Relaxed structures: SnSiGe2

The Si and Sn atoms of SnSiGe2 were arranged in different patterns on the sites that they share. All patterns used one cell of 12 atoms with 6 of these sites, and the atoms and the lattice relaxed.

SnSiGe2 (Pm), Pm order with 56% unlike pairs, relaxed in PBE (GPAW):
{"group": "Pm", "cell": {"a": 7.246, "b": 4.167, "c": 10.194, "beta": 90.13}, "sites": [["Ge", "1a", 0.0216, 0, 0.2318], ["Ge", "1a", 0.3119, 0, 0.583], ["Ge", "1a", 0.6851, 0, 0.928], ["Ge", "1b", 0.1543, 0.5, 0.906], ["Ge", "1b", 0.4787, 0.5, 0.2692], ["Ge", "1b", 0.8526, 0.5, 0.583], ["Si", "1a", 0.0093, 0, 0.9915], ["Si", "1a", 0.3237, 0, 0.3411], ["Si", "1b", 0.1645, 0.5, 0.6659], ["Sn", "1a", 0.6651, 0, 0.6673], ["Sn", "1b", 0.4942, 0.5, 0.0088], ["Sn", "1b", 0.839, 0.5, 0.3243]]}

SnSiGe2 (Pm), relaxed in PBE (GPAW):
{"group": "Pm", "cell": {"a": 4.159, "b": 4.166, "c": 5.935, "beta": 90.04}, "sites": [["Ge", "1a", 0.4921, 0, 0.2079], ["Ge", "1b", 0.9919, 0.5, 0.7556], ["Si", "1a", 0.992, 0, 0.9815], ["Sn", "1b", 0.4917, 0.5, 0.4813]]}

SnSiGe2 (Pm), Pm order with 44% unlike pairs, relaxed in PBE (GPAW):
{"group": "Pm", "cell": {"a": 7.241, "b": 4.175, "c": 10.235, "beta": 90.05}, "sites": [["Ge", "1a", 0.0134, 0, 0.2183], ["Ge", "1a", 0.3249, 0, 0.5872], ["Ge", "1a", 0.6755, 0, 0.9245], ["Ge", "1b", 0.1756, 0.5, 0.9073], ["Ge", "1b", 0.5072, 0.5, 0.2296], ["Ge", "1b", 0.8621, 0.5, 0.5782], ["Si", "1a", 0.0114, 0, 0.9826], ["Si", "1b", 0.1756, 0.5, 0.6658], ["Si", "1b", 0.5065, 0.5, 0.9918], ["Sn", "1a", 0.339, 0, 0.3264], ["Sn", "1a", 0.6764, 0, 0.6652], ["Sn", "1b", 0.8475, 0.5, 0.317]]}
